Relaxed structures: Zn2SnGeO6

Biaxial strain was applied to Zn2SnGeO6 in the (10-10) plane. Positive strain is tensile. The atoms and the rest of the lattice relaxed, so that the only stress is the imposed one.

Zn2SnGeO6 (R3), -3% biaxial strain in the (10-10) plane, relaxed in PBE (GPAW):
10
Lattice="2.5276 -4.4447 1.5432 -2.5275 -4.4447 1.543 -0.0001 -4.445 -3.0869" pbc="T T T"
Sn 0.011 -4.49 -3.07
O -0.942 -7.58 -1.387
O 0.677 -5.431 -1.372
O 1.598 -7.617 -0.17
Zn 0.028 -10.419 -0.02
Ge -0.005 -6.673 0.014
Zn -0.021 -3.72 -0.022
O -1.481 -5.437 0.073
O 0.791 -5.45 1.306
O -0.657 -7.595 1.556

Zn2SnGeO6 (R3), -1.5% biaxial strain in the (10-10) plane, relaxed in PBE (GPAW):
10
Lattice="2.5666 -4.5137 1.5236 -2.5666 -4.5137 1.5235 0 -4.5132 -3.0454" pbc="T T T"
O -0.959 -7.703 -1.363
O 0.686 -5.519 -1.359
O 1.626 -7.719 -0.17
Zn 0.013 -10.599 -0.008
Ge -0.002 -6.77 0.008
Zn -0.01 -3.786 -0.01
Sn 0.005 -0.039 0.008
O -1.498 -5.522 0.073
O 0.806 -5.529 1.291
O -0.668 -7.709 1.537

Zn2SnGeO6 (R3), +1.5% biaxial strain in the (10-10) plane, relaxed in PBE (GPAW):
10
Lattice="2.6449 -4.6501 1.4848 -2.6447 -4.6501 1.4844 -0.0002 -4.6528 -2.9776" pbc="T T T"
O -0.99 -7.94 -1.334
O 0.706 -5.696 -1.343
O 1.68 -7.93 -0.176
Zn -0.011 -10.958 0.004
Ge 0.002 -6.964 -0.011
Zn 0.009 -3.92 0.01
Sn -0.005 -0.031 -0.008
O -1.535 -5.69 0.067
O 0.832 -5.684 1.26
O -0.687 -7.936 1.495

Zn2SnGeO6 (R3), +3% biaxial strain in the (10-10) plane, relaxed in PBE (GPAW):
10
Lattice="2.6842 -4.7173 1.4648 -2.6835 -4.7173 1.4636 -0.0007 -4.7245 -2.9509" pbc="T T T"
O -1.002 -8.056 -1.326
O 0.715 -5.787 -1.342
O 1.712 -8.037 -0.184
Zn -0.022 -11.142 0.003
Ge 0.003 -7.061 -0.026
Zn 0.017 -3.989 0.019
O -1.559 -5.771 0.058
O 0.841 -5.759 1.241
Sn 2.673 -4.747 1.448
O -0.694 -8.046 1.473

Zn2SnGeO6 (R3), +3% biaxial strain in the (10-10) plane, other dimensions held, relaxed in PBE (GPAW):
10
Lattice="2.6839 -4.7197 1.5044 -2.6839 -4.7197 1.5044 0 -4.7197 -3.0088" pbc="T T T"
O 0.71 -5.777 -1.355
O -0.999 -8.055 -1.342
O 1.711 -8.042 -0.177
Zn -0.014 -11.131 0.01
Ge 0.002 -7.066 -0.009
Zn 0.01 -3.985 0.014
Sn -0.007 -0.032 -0.009
O -1.564 -5.774 0.072
O 0.843 -5.767 1.276
O -0.692 -8.048 1.52
